Relaxed structures: PtNiCu2

Films of PtNiCu2 with (010) faces were cut to different thicknesses. Each has the bulk's composition, and bare surfaces. Indices refer to the conventional cell of the ordered crystal (C2/m). On the hexagonal axes of the simpler crystal in which Ni and Pt aren't told apart, (010) is of the type {11-20}. The in-plane lattice was held at the bulk's, and all atoms relaxed.

The (010) surface of PtNiCu2 (C2/m), 3.9 Å film, spin-polarized, relaxed in PBEsol:
12
Lattice="4.3996 0 0 -1.6862 8.3668 0 0 0 15.6308" pbc="T T F"
Pt 0 0 6.525
Cu 2.822 2.057 6.585
Cu -0.108 6.31 6.585
Ni 1.357 4.183 6.668
Ni 2.2 0 7.815
Cu 0.674 2.098 7.815
Pt -0.843 4.183 7.815
Cu 2.04 6.269 7.815
Cu 2.822 2.057 9.046
Ni 1.357 4.183 8.963
Cu -0.108 6.31 9.046
Pt 0 0 9.106

The (010) surface of PtNiCu2 (C2/m), 5.3 Å film, relaxed in PBEsol:
16
Lattice="4.3996 0 0 -1.6862 8.3668 0 0 0 16.9463" pbc="T T F"
Pt 0 0 6.551
Cu 2.832 2.041 6.609
Cu -0.119 6.326 6.609
Ni 1.357 4.183 6.654
Pt -0.843 4.183 7.726
Ni 2.2 0 7.847
Cu 0.695 2.102 7.782
Cu 2.018 6.264 7.782
Ni 1.357 4.183 9.1
Pt 0 0 9.221
Cu 2.861 2.081 9.165
Cu -0.148 6.286 9.165
Ni 2.2 0 10.292
Cu 0.725 2.143 10.338
Cu 1.989 6.224 10.338
Pt -0.843 4.183 10.396

The (010) surface of PtNiCu2 (C2/m), 6.6 Å film, spin-polarized, relaxed in PBEsol:
20
Lattice="4.3996 0 0 -1.6862 8.3668 0 0 0 18.2617" pbc="T T F"
Pt 0 0 6.561
Cu 2.829 2.042 6.609
Cu -0.116 6.325 6.609
Ni 1.357 4.183 6.7
Pt -0.843 4.183 7.738
Ni 2.2 0 7.843
Cu 0.692 2.118 7.797
Cu 2.021 6.249 7.797
Pt 0 0 9.131
Cu 2.83 2.09 9.131
Ni 1.357 4.183 9.131
Cu -0.116 6.277 9.131
Ni 2.2 0 10.418
Cu 0.692 2.118 10.465
Pt -0.843 4.183 10.524
Cu 2.021 6.249 10.465
Ni 1.357 4.183 11.562
Pt 0 0 11.7
Cu 2.829 2.042 11.653
Cu -0.116 6.325 11.653

The (010) surface of PtNiCu2 (C2/m), 7.9 Å film, spin-polarized, relaxed in PBEsol:
24
Lattice="4.3996 0 0 -1.6862 8.3668 0 0 0 19.5771" pbc="T T F"
Pt 0 0 6.542
Cu 2.83 2.046 6.613
Cu -0.117 6.32 6.613
Ni 1.357 4.183 6.693
Cu 0.69 2.109 7.798
Pt -0.843 4.183 7.756
Cu 2.023 6.258 7.798
Ni 2.2 0 7.857
Pt 0 0 9.143
Cu 2.834 2.067 9.146
Ni 1.357 4.183 9.117
Cu -0.12 6.3 9.146
Cu 0.723 2.116 10.431
Pt -0.843 4.183 10.434
Cu 1.991 6.25 10.431
Ni 2.2 0 10.46
Ni 1.357 4.183 11.72
Pt 0 0 11.821
Cu 2.866 2.075 11.779
Cu -0.153 6.292 11.779
Ni 2.2 0 12.884
Cu 0.726 2.137 12.964
Pt -0.843 4.183 13.035
Cu 1.987 6.23 12.964
